Relaxed structures: Ca2YAu2AgIn3

In Ca2YAu2AgIn3, one Ca atom in 6 was replaced by Cd or Hf. All runs used one cell of 27 atoms, in which the atoms and the lattice relaxed.

Ca2YAu2AgIn3 (Cm), relaxed in r2SCAN:
{"group": "Cm", "cell": {"a": 7.978, "b": 13.757, "c": 3.821, "beta": 90.01}, "sites": [["Ag", "2a", 0.2948, 0.5, 0.9999], ["Au", "4b", 0.3007, 0.1637, 0.5002], ["Ca", "4b", 0.4998, 0.2981, 0], ["In", "2a", 0.0614, 0, 0.5003], ["In", "4b", 0.1649, 0.366, 0.4998], ["Y", "2a", 0.3901, 0, 0]]}

Ca2YAu2AgIn3 (Cm), relaxed in PBEsol:
{"group": "Cm", "cell": {"a": 7.904, "b": 13.63, "c": 3.779, "beta": 90.01}, "sites": [["Ag", "2a", 0.295, 0.5, 0.9998], ["Au", "4b", 0.3004, 0.1638, 0.5002], ["Ca", "4b", 0.4996, 0.2982, 0], ["In", "2a", 0.062, 0, 0.5003], ["In", "4b", 0.1648, 0.366, 0.4998], ["Y", "2a", 0.3906, 0, 0.9999]]}

Ca2YAu2AgIn3 (Cm), relaxed in HSE06:
{"group": "Cm", "cell": {"a": 8.027, "b": 13.84, "c": 3.818, "beta": 90.02}, "sites": [["Ag", "2a", 0.2955, 0.5, 0.9999], ["Au", "4b", 0.3009, 0.1637, 0.5002], ["Ca", "4b", 0.4991, 0.2989, 0], ["In", "2a", 0.0637, 0, 0.5004], ["In", "4b", 0.1636, 0.3656, 0.4997], ["Y", "2a", 0.3909, 0, 0.9999]]}

Cd substituting for Ca in Ca2YAu2AgIn3 (Cm), 1 in 6, relaxed in r2SCAN:
27
Lattice="-3.7986 6.8534 -3.9582 3.8043 6.8744 3.989 3.7986 -0.0164 -7.9445" pbc="T T T"
Au 1.801 4.577 -9.485
Au 1.905 9.125 -9.527
Y -0.013 6.92 -8.76
Ca 3.743 2.77 -7.933
In 1.762 4.977 -6.637
In 1.893 8.728 -6.592
Au 1.8 2.26 -5.592
Ag -0.016 6.892 -5.551
Ag 3.766 6.884 -5.567
Au 2.004 11.436 -5.505
Ca 3.785 4.095 -3.973
Cd 3.823 9.496 -4.027
Ca -0.013 4.13 -3.914
Ca 0.039 9.652 -3.94
In 5.74 6.837 -3.482
In 1.898 6.893 -3.454
In -1.931 6.861 -3.436
In 1.883 1.856 -2.67
In 2.072 11.82 -2.661
Au 1.893 4.598 -1.557
Au 1.99 9.109 -1.602
Y 3.833 6.8 -0.865
Y -0.012 6.867 -0.849
Ca 0.034 10.933 -0.024
In 1.881 5.076 1.34
In 1.933 8.679 1.313
Ag 3.867 6.843 2.338

Cd substituting for Ca in Ca2YAu2AgIn3 (Cm), 1 in 6, relaxed in PBEsol:
27
Lattice="-3.7473 6.7967 -3.9251 3.7518 6.8171 3.956 3.7469 -0.0167 -7.8786" pbc="T T T"
Au 1.88 9.05 -9.452
Au 1.753 4.54 -9.406
Y -0.015 6.877 -8.675
Ca 3.68 2.741 -7.869
In 1.749 4.951 -6.577
In 1.882 8.648 -6.54
Au 1.753 2.245 -5.545
Ag -0.023 6.845 -5.501
Ag 3.733 6.819 -5.522
Au 2.003 11.338 -5.46
Cd 3.772 9.414 -3.994
Ca -0.017 4.113 -3.88
Ca 3.735 4.054 -3.936
Ca 0.046 9.566 -3.913
In -1.917 6.804 -3.401
In 1.882 6.83 -3.426
In 5.661 6.775 -3.438
In 1.841 1.845 -2.652
In 2.034 11.729 -2.638
Au 1.984 9.034 -1.592
Au 1.864 4.556 -1.544
Y 3.78 6.732 -0.848
Y -0.01 6.809 -0.847
Ca 0.034 10.842 -0.036
In 1.853 5.016 1.32
In 1.906 8.615 1.294
Ag 3.801 6.782 2.319

Cd substituting for Ca in Ca2YAu2AgIn3 (Cm), 1 in 6, relaxed in HSE06:
27
Lattice="-3.7918 6.8974 -3.98 3.7993 6.9217 4.0147 3.7908 -0.0181 -7.9902" pbc="T T T"
Au 1.903 9.184 -9.576
Au 1.784 4.61 -9.536
Y -0.014 6.969 -8.794
Ca 3.735 2.785 -7.98
In 1.74 4.999 -6.682
In 1.881 8.792 -6.631
Au 1.784 2.275 -5.623
Ag -0.028 6.936 -5.577
Ag 3.749 6.924 -5.595
Au 2.012 11.512 -5.538
Cd 3.819 9.54 -4.062
Ca 3.778 4.134 -4.002
Ca 0.041 9.709 -3.965
Ca -0.017 4.169 -3.936
In 1.886 6.942 -3.456
In 5.743 6.883 -3.489
In -1.932 6.908 -3.431
In 1.88 1.882 -2.694
In 2.085 11.881 -2.688
Au 1.891 4.631 -1.565
Au 1.998 9.166 -1.608
Y 3.831 6.841 -0.865
Y -0.013 6.913 -0.845
Ca 0.039 11.007 -0.032
In 1.885 5.113 1.343
In 1.937 8.732 1.318
Ag 3.883 6.888 2.355

Hf substituting for Ca in Ca2YAu2AgIn3 (Cm), 1 in 6, relaxed in r2SCAN:
27
Lattice="-3.7938 6.8319 -3.9429 3.8029 6.8509 3.9667 3.7941 -0.0113 -7.9055" pbc="T T T"
Au 1.914 9.091 -9.481
Au 1.685 4.509 -9.424
Y -0.011 6.928 -8.758
Ca 3.76 2.739 -7.909
In 1.773 4.98 -6.599
In 1.939 8.713 -6.553
Au 1.682 2.244 -5.623
Ag 3.721 6.84 -5.553
Ag 0.006 6.912 -5.528
Au 2.117 11.38 -5.479
Ca 3.785 4.07 -3.96
Hf 3.81 9.552 -3.964
Ca -0.021 4.111 -3.868
Ca 0.029 9.643 -3.92
In 5.662 6.821 -3.486
In -1.883 6.807 -3.412
In 1.922 6.884 -3.437
In 1.901 1.855 -2.688
In 2.073 11.823 -2.643
Au 1.894 4.59 -1.563
Au 2.109 9.088 -1.629
Y -0.001 6.833 -0.842
Y 3.828 6.757 -0.811
Ca 0.045 10.913 -0.07
In 1.864 5.04 1.336
In 1.861 8.635 1.333
Ag 3.879 6.814 2.329

Hf substituting for Ca in Ca2YAu2AgIn3 (Cm), 1 in 6, relaxed in PBEsol:
27
Lattice="-3.7277 6.7936 -3.9211 3.7345 6.81 3.9427 3.7279 -0.0106 -7.8607" pbc="T T T"
Au 1.655 4.492 -9.373
Au 1.878 9.039 -9.428
Y -0.014 6.899 -8.689
Ca 3.689 2.717 -7.867
In 1.758 4.957 -6.563
In 1.906 8.66 -6.522
Au 1.649 2.235 -5.584
Ag 3.682 6.811 -5.516
Ag -0.01 6.868 -5.5
Au 2.085 11.314 -5.455
Ca -0.023 4.111 -3.854
Ca 3.719 4.051 -3.935
Hf 3.743 9.49 -3.948
Ca 0.027 9.573 -3.909
In -1.868 6.772 -3.382
In 1.888 6.842 -3.416
In 5.579 6.778 -3.446
In 1.846 1.855 -2.676
In 2.021 11.743 -2.636
Au 1.854 4.563 -1.556
Au 2.075 9.032 -1.618
Y 3.76 6.706 -0.802
Y -0.002 6.796 -0.834
Ca 0.043 10.849 -0.08
In 1.828 4.994 1.318
In 1.847 8.601 1.31
Ag 3.802 6.766 2.311

Hf substituting for Ca in Ca2YAu2AgIn3 (Cm), 1 in 6, relaxed in HSE06:
27
Lattice="-3.7691 6.8863 -3.9717 3.7758 6.904 3.9956 3.7689 -0.012 -7.9638" pbc="T T T"
Au 1.663 4.551 -9.493
Au 1.9 9.158 -9.549
Y -0.01 6.982 -8.802
Ca 3.731 2.746 -7.975
In 1.778 5.012 -6.658
In 1.94 8.783 -6.603
Au 1.661 2.263 -5.66
Ag 3.717 6.895 -5.588
Ag -0.004 6.955 -5.571
Au 2.113 11.469 -5.519
Ca 3.762 4.107 -3.992
Hf 3.783 9.619 -3.996
Ca 0.027 9.699 -3.962
Ca -0.022 4.167 -3.91
In 1.919 6.944 -3.45
In 5.622 6.874 -3.478
In -1.882 6.862 -3.414
In 1.873 1.881 -2.719
In 2.045 11.901 -2.679
Au 1.879 4.628 -1.58
Au 2.104 9.161 -1.642
Y 3.796 6.811 -0.803
Y 0 6.887 -0.841
Ca 0.039 11.011 -0.081
In 1.848 5.058 1.33
In 1.846 8.726 1.329
Ag 3.845 6.862 2.347
